Relaxed structures: MgSe

Shear strain was applied to MgSe between [110] and [001]. The strain is the decrease of the right angle between them, in hundredths of a radian. Only the atoms relaxed in the strained cells.

MgSe (Fm-3m), +1.8% shear strain between [110] and [001], relaxed in PBEsol (Quantum ESPRESSO):
{"group": "C2/m", "cell": {"a": 6.618, "b": 3.853, "c": 3.854, "beta": 124.58}, "sites": [["Mg", "2a", 0, 0, 0], ["Se", "2d", 0, 0.5, 0.5]]}

MgSe (Fm-3m), +1.8% shear strain between [110] and [001], relaxed in LDA (GPAW):
{"group": "C2/m", "cell": {"a": 6.546, "b": 3.811, "c": 3.812, "beta": 124.58}, "sites": [["Mg", "2a", 0, 0, 0], ["Se", "2d", 0, 0.5, 0.5]]}

MgSe (Fm-3m), +3.6% shear strain between [110] and [001], relaxed in PBEsol (Quantum ESPRESSO):
{"group": "C2/m", "cell": {"a": 6.561, "b": 3.853, "c": 3.854, "beta": 123.88}, "sites": [["Mg", "2a", 0, 0, 0], ["Se", "2d", 0, 0.5, 0.5]]}

MgSe (Fm-3m), +3.6% shear strain between [110] and [001], relaxed in LDA (GPAW):
{"group": "C2/m", "cell": {"a": 6.49, "b": 3.811, "c": 3.812, "beta": 123.88}, "sites": [["Mg", "2a", 0, 0, 0], ["Se", "2d", 0, 0.5, 0.5]]}

MgSe (Fm-3m), +5.4% shear strain between [110] and [001], relaxed in PBEsol (Quantum ESPRESSO):
{"group": "C2/m", "cell": {"a": 6.505, "b": 3.853, "c": 3.855, "beta": 123.19}, "sites": [["Mg", "2a", 0, 0, 0], ["Se", "2d", 0, 0.5, 0.5]]}

MgSe (Fm-3m), +5.4% shear strain between [110] and [001], relaxed in LDA (GPAW):
{"group": "C2/m", "cell": {"a": 6.434, "b": 3.811, "c": 3.813, "beta": 123.19}, "sites": [["Mg", "2a", 0, 0, 0], ["Se", "2d", 0, 0.5, 0.5]]}
